Crystal record: BaPtPb3 (I4mm)

BaPtPb3 was modelled from SrPdSn3 (I4mm) by replacing Sn by Pb, then replacing Sr by Ba, then replacing Pd by Pt.

The DFT code relaxed the cell in r2SCAN, with the DFT code's soft PAW datasets, plane waves to 500 eV, Gaussian smearing of 0.1 eV. A copy was also relaxed with the hybrid HSE06, PBEsol and the machine-learned potential PET-OMat-S.

Computing times, on virtual CPUs of a shared AMD EPYC server
Method | k-points | One run
r2SCAN | 8×8×8 | 77 s on 1 CPU
PBEsol | 8×8×8 | 47 s on 1 CPU
r2SCAN (second run) | 8×8×8 | 98 s on 1 CPU
HSE06 | 7×7×7 | 45 s on 6 CPUs
PET-OMat-S | n/a | under 1 s on 1 CPU
One run is the wall time to compute the 5-atom cell from scratch, at fixed geometry with those k-points, plus any analysis of its bands, orbitals and charges, which differs between methods.

HSE06 tends to make a metal's bands too wide and its moments too large, so a GGA is often nearer to measurement. The density of states is a broadened average over interpolated bands, and can be 20% or more from the value at the Fermi level itself.

{"space_group": "I4mm (No. 107)", "abc_angstrom": [5.094, 5.094, 11.581], "angles": [90, 90, 90], "sites": [["Ba", "2a", 0, 0, 0.9943], ["Pt", "2a", 0, 0, 0.646], ["Pb", "2a", 0, 0, 0.4129], ["Pb", "4b", 0, 0.5, 0.2439]]}

At 0 K, PBEsol finds no imaginary vibration at the zone centre.

Property | Method and value
Formation energy (eV/atom) | r2SCAN gives −0.586, HSE06 gives −0.565, PBEsol gives −0.474, PET-OMat-S gives −0.457
Volume per atom (Å³) | r2SCAN gives 30.05, HSE06 gives 29.85, PBEsol gives 29.21, PET-OMat-S gives 30.99
Bulk modulus (GPa) | r2SCAN gives 55, HSE06 gives 54, PBEsol gives 57, PET-OMat-S gives 49
Density of states at E_F (states/eV per atom) | r2SCAN gives 0.35, HSE06 gives 0.30, PBEsol gives 0.36
Shear modulus (GPa) | r2SCAN gives 16, PBEsol gives 16, PET-OMat-S gives 14
Debye temperature from elasticity (K) | r2SCAN gives 135, PBEsol gives 133, PET-OMat-S gives 126

It has no band gap in r2SCAN. It has none in HSE06 either. With 11×11×11 k-points in place of 8×8×8, r2SCAN gives a density of states at E_F of 0.38 states/eV per atom.